Relaxed structures: VS2

Biaxial strain was applied to VS2 in the (0001) plane. Positive strain is tensile. The atoms and the rest of the lattice relaxed, so that the only stress is the imposed one.

VS2 (R-3m), spin-polarized, relaxed in r2SCAN+D3(BJ) (our DFT code):
{"group": "R-3m", "cell": {"a": 3.234, "c": 17.695}, "sites": [["S", "6c", 0, 0, 0.2526], ["V", "3a", 0, 0, 0]]}

VS2 (R-3m), spin-polarized, relaxed in rVV10 (our DFT code):
{"group": "R-3m", "cell": {"a": 3.232, "c": 17.946}, "sites": [["S", "6c", 0, 0, 0.2516], ["V", "3a", 0, 0, 0]]}

VS2 (R-3m), spin-polarized, relaxed in HSE06+D3(BJ) (our DFT code):
{"group": "R-3m", "cell": {"a": 3.217, "c": 17.154}, "sites": [["S", "6c", 0, 0, 0.2511], ["V", "3a", 0, 0, 0]]}

VS2 (R-3m), spin-polarized, relaxed in LDA (SIESTA):
{"group": "R-3m", "cell": {"a": 3.106, "c": 17.365}, "sites": [["S", "6c", 0, 0, 0.2485], ["V", "3a", 0, 0, 0]]}

VS2 (R-3m), -1.6% biaxial strain in the (0001) plane, relaxed in r2SCAN+D3(BJ) (our DFT code):
{"group": "R-3m", "cell": {"a": 3.119, "c": 17.933}, "sites": [["S", "6c", 0, 0, 0.2514], ["V", "3a", 0, 0, 0]]}

VS2 (R-3m), -1.6% biaxial strain in the (0001) plane, relaxed in rVV10 (our DFT code):
{"group": "R-3m", "cell": {"a": 3.165, "c": 18.129}, "sites": [["S", "6c", 0, 0, 0.2511], ["V", "3a", 0, 0, 0]]}

VS2 (R-3m), -1.6% biaxial strain in the (0001) plane, relaxed in HSE06+D3(BJ) (our DFT code):
{"group": "R-3m", "cell": {"a": 3.04, "c": 17.349}, "sites": [["S", "6c", 0, 0, 0.2484], ["V", "3a", 0, 0, 0]]}

VS2 (R-3m), -1.6% biaxial strain in the (0001) plane, relaxed in LDA (SIESTA):
{"group": "R-3m", "cell": {"a": 3.056, "c": 17.484}, "sites": [["S", "6c", 0, 0, 0.248], ["V", "3a", 0, 0, 0]]}

VS2 (R-3m), -0.8% biaxial strain in the (0001) plane, spin-polarized, relaxed in r2SCAN+D3(BJ) (our DFT code):
{"group": "R-3m", "cell": {"a": 3.144, "c": 17.899}, "sites": [["S", "6c", 0, 0, 0.2516], ["V", "3a", 0, 0, 0]]}

VS2 (R-3m), -0.8% biaxial strain in the (0001) plane, spin-polarized, relaxed in rVV10 (our DFT code):
{"group": "R-3m", "cell": {"a": 3.191, "c": 18.065}, "sites": [["S", "6c", 0, 0, 0.2513], ["V", "3a", 0, 0, 0]]}

VS2 (R-3m), -0.8% biaxial strain in the (0001) plane, spin-polarized, relaxed in HSE06+D3(BJ) (our DFT code):
{"group": "R-3m", "cell": {"a": 3.064, "c": 17.401}, "sites": [["S", "6c", 0, 0, 0.2487], ["V", "3a", 0, 0, 0]]}

VS2 (R-3m), -0.8% biaxial strain in the (0001) plane, spin-polarized, relaxed in LDA (SIESTA):
{"group": "R-3m", "cell": {"a": 3.081, "c": 17.417}, "sites": [["S", "6c", 0, 0, 0.2482], ["V", "3a", 0, 0, 0]]}

VS2 (R-3m), +0.8% biaxial strain in the (0001) plane, spin-polarized, relaxed in r2SCAN+D3(BJ) (our DFT code):
{"group": "R-3m", "cell": {"a": 3.195, "c": 17.782}, "sites": [["S", "6c", 0, 0, 0.2521], ["V", "3a", 0, 0, 0]]}

VS2 (R-3m), +0.8% biaxial strain in the (0001) plane, spin-polarized, relaxed in rVV10 (our DFT code):
{"group": "R-3m", "cell": {"a": 3.243, "c": 17.914}, "sites": [["S", "6c", 0, 0, 0.2517], ["V", "3a", 0, 0, 0]]}

VS2 (R-3m), +0.8% biaxial strain in the (0001) plane, spin-polarized, relaxed in HSE06+D3(BJ) (our DFT code):
{"group": "R-3m", "cell": {"a": 3.114, "c": 17.367}, "sites": [["S", "6c", 0, 0, 0.2499], ["V", "3a", 0, 0, 0]]}

VS2 (R-3m), +0.8% biaxial strain in the (0001) plane, spin-polarized, relaxed in LDA (SIESTA):
{"group": "R-3m", "cell": {"a": 3.131, "c": 17.296}, "sites": [["S", "6c", 0, 0, 0.2487], ["V", "3a", 0, 0, 0]]}

VS2 (R-3m), +1.6% biaxial strain in the (0001) plane, spin-polarized, relaxed in r2SCAN+D3(BJ) (our DFT code):
{"group": "R-3m", "cell": {"a": 3.22, "c": 17.725}, "sites": [["S", "6c", 0, 0, 0.2524], ["V", "3a", 0, 0, 0]]}

VS2 (R-3m), +1.6% biaxial strain in the (0001) plane, spin-polarized, relaxed in rVV10 (our DFT code):
{"group": "R-3m", "cell": {"a": 3.268, "c": 17.836}, "sites": [["S", "6c", 0, 0, 0.2519], ["V", "3a", 0, 0, 0]]}

VS2 (R-3m), +1.6% biaxial strain in the (0001) plane, spin-polarized, relaxed in HSE06+D3(BJ) (our DFT code):
{"group": "R-3m", "cell": {"a": 3.138, "c": 17.316}, "sites": [["S", "6c", 0, 0, 0.2502], ["V", "3a", 0, 0, 0]]}

VS2 (R-3m), +1.6% biaxial strain in the (0001) plane, spin-polarized, relaxed in LDA (SIESTA) (doubtful):
{"group": "R-3m", "cell": {"a": 3.155, "c": 17.233}, "sites": [["S", "6c", 0, 0, 0.2489], ["V", "3a", 0, 0, 0]]}

VS2 (R-3m), +1.6% biaxial strain in the (0001) plane, other dimensions held, spin-polarized, relaxed in r2SCAN+D3(BJ) (our DFT code):
{"group": "R-3m", "cell": {"a": 3.22, "c": 17.817}, "sites": [["S", "6c", 0, 0, 0.2527], ["V", "3a", 0, 0, 0]]}

VS2 (R-3m), +1.6% biaxial strain in the (0001) plane, other dimensions held, spin-polarized, relaxed in rVV10 (our DFT code):
{"group": "R-3m", "cell": {"a": 3.268, "c": 17.987}, "sites": [["S", "6c", 0, 0, 0.2525], ["V", "3a", 0, 0, 0]]}

VS2 (R-3m), +1.6% biaxial strain in the (0001) plane, other dimensions held, spin-polarized, relaxed in HSE06+D3(BJ) (our DFT code):
{"group": "R-3m", "cell": {"a": 3.138, "c": 17.271}, "sites": [["S", "6c", 0, 0, 0.25], ["V", "3a", 0, 0, 0]]}

VS2 (R-3m), +1.6% biaxial strain in the (0001) plane, other dimensions held, spin-polarized, relaxed in LDA (SIESTA) (doubtful):
{"group": "R-3m", "cell": {"a": 3.155, "c": 17.362}, "sites": [["S", "6c", 0, 0, 0.2494], ["V", "3a", 0, 0, 0]]}
